Hexagonal InB5N6 from first principles

InB5N6 was derived from AlB5N6 (P-6m2; itself made from BN by substitution) by replacing Al by In.

How was it computed?
We optimised the atoms and lattice with plane-wave PBE+D3(BJ) in VASP, keeping the symmetry.

Computing times, on virtual CPUs of a shared server
Method | k-points | One run
PBE+D3(BJ) (VASP) | 14×14×2 | 3.9 min on 1 CPU
One run is the wall time to compute the 12-atom cell from scratch, at fixed geometry with those k-points, plus any analysis of its bands, orbitals and charges, which differs between methods.

A machine-learned potential finds that this structure, once disturbed, distorts and gains at least 1384 meV per atom. The density of states is a broadened average over interpolated bands, and can be 20% or more from the value at the Fermi level itself. The orbitals' densities at the program's own Fermi level add up to more than the PBE+D3(BJ) density of states. Two such values in three are over 10% too low, and some by half.

Where are the atoms?
{"space_group": "P-6m2 (No. 187)", "abc_angstrom": [2.82, 2.82, 19.648], "angles": [90, 90, 120], "sites": [["B", "2g", 0, 0, 0.1671], ["B", "1b", 0, 0, 0.5], ["B", "2g", 0, 0, 0.3285], ["N", "1e", 0.6667, 0.3333, 0], ["N", "2h", 0.3333, 0.6667, 0.1659], ["N", "2i", 0.6667, 0.3333, 0.3284], ["N", "1d", 0.3333, 0.6667, 0.5], ["In", "1a", 0, 0, 0]]}

What is known of its stability?
In PBE+D3(BJ) it is unstable against its elements.

What does the calculation predict?
Property | PBE+D3(BJ)
Formation energy (eV/atom) | 0.419
Volume per atom (Å³) | 11.27
Density of states within 0.4 eV of E_F (states/eV per atom) | 0.08

It has no band gap in PBE+D3(BJ), and the states at the Fermi level are mainly B p and N p. The tight-binding model GFN1-xTB has no result, as it failed a test of convergence.